Monoclinic HfZr3Si4 from first principles

HfZr3Si4 was derived from HfTi3Si4 (Pm; itself made from TiSi by substitution) by replacing Ti by Zr.

Method
Structure relaxed by PBEsol in the program GPAW. Relaxed separately: the machine-learned potential PET-OMat-S and rev-vdW-DF2 (VASP).

Computing times, on virtual CPUs of a shared server
Method | k-points | One run
PBEsol (GPAW) | 7×10×5 | 2.4 min on 6 CPUs
rev-vdW-DF2 (VASP) | 7×10×5 | not given
r2SCAN (VASP) | 7×10×5 | not given
PET-OMat-S | n/a | under 1 s on 1 CPU
One run is the wall time to compute the 8-atom cell from scratch, at fixed geometry with those k-points, plus any analysis of its bands, orbitals and charges, which differs between methods.

The density of states is a broadened average over interpolated bands, and can be 20% or more from the value at the Fermi level itself.

Structure
data_HfZr3Si4
_symmetry_space_group_name_H-M 'Pm'
_symmetry_Int_Tables_number 6
_cell_length_a 5.259
_cell_length_b 3.772
_cell_length_c 6.918
_cell_angle_alpha 90
_cell_angle_beta 90.08
_cell_angle_gamma 90
loop_
_atom_site_label
_atom_site_fract_x
_atom_site_fract_y
_atom_site_fract_z
Si1 0.8614 0.5 0.4577
Si2 0.139 0 0.5437
Si3 0.3605 0 0.0418
Si4 0.6391 0.5 0.9568
Zr1 0.3739 0.5 0.3239
Zr2 0.6261 0 0.6764
Zr3 0.8746 0 0.1754
Hf1 0.1255 0.5 0.8243

Properties
Method | Formation energy (eV/atom) | Volume per atom (Å³) | Bulk modulus (GPa) | Density of states at E_F (states/eV per atom)
PBEsol | −0.998 | 17.15 | n/a | 0.25
PET-OMat-S | −0.909 | 17.58 | 141 | n/a
rev-vdW-DF2 | −0.914 | 17.44 | n/a | 0.25

It has no band gap in PBEsol, and the states at the Fermi level are mainly Zr d.

Stability
At 0 K, PET-OMat-S finds no imaginary vibration in a supercell of 64 atoms.